Tetragonal PtPd5As from first principles

The starting structure is a calculated one from the Alexandria database (agm002254090).

Method
We optimised the atoms and lattice with plane-wave r2SCAN in our DFT code, keeping the symmetry. For comparison we relaxed it with PBEsol (our DFT code).

Computing times, on virtual CPUs of a shared AMD EPYC server
Method | k-points | One run
r2SCAN (our DFT code) | 10×10×6 | 88 s on 1 CPU
PBEsol (our DFT code) | 10×10×6 | 55 s on 1 CPU
MS-B86bl (VASP) | 10×10×6 | not given
SCAN (VASP) | 10×10×6 | not given
HSE06 (our DFT code) | 8×8×5 | 54 s on 6 CPUs
One run is the wall time to compute the 7-atom cell from scratch, at fixed geometry with those k-points, plus any analysis of its bands, orbitals and charges, which differs between methods.

The resistivity is only the part that phonons cause in a perfect, ordered crystal, by the Boltzmann equation with harmonic phonons and no thermal expansion. In tests, half of 74 compounds measured 1.1 to 2 times r2SCAN's value, or 1.2 to 2.1 times PBEsol's, in part from their defects. A quarter measured more, carbides often several times as much, and a few about a third less than was computed. Spin-orbit coupling is left out, and can matter with Pt: in tests with Ta, W, Re, Ir and Pt, leaving it out put the resistivity 4 to 36% low. The mean over directions is the inverse of the mean conductivity, and is near a polycrystal's value.

Structure
The crystal is tetragonal (P4/mmm). Its primitive cell in extended XYZ format, in Å:
7
Lattice="3.9545 0 0 0 3.9545 0 0 0 7.0041" pbc="T T T"
As 0 0 3.502
Pd 0 0 0
Pd 0 1.977 2.012
Pd 0 1.977 4.992
Pd 1.977 0 2.012
Pd 1.977 0 4.992
Pt 1.977 1.977 0

Properties
Property | Method and value
Formation energy (eV/atom) | r2SCAN gives −0.225, PBEsol gives −0.205
Volume per atom (Å³) | r2SCAN gives 15.65, PBEsol gives 15.30
Resistivity from phonons at 300 K (mean over directions), in μΩ cm | r2SCAN gives 11.58, PBEsol gives 11.46
Bulk modulus (GPa) | PBEsol gives 196

It has no band gap in r2SCAN, and the states at the Fermi level are mainly Pd d and Pt d. It has none in HSE06 either.

Stability
At 0 K, r2SCAN finds no imaginary vibration in a supercell of 126 atoms.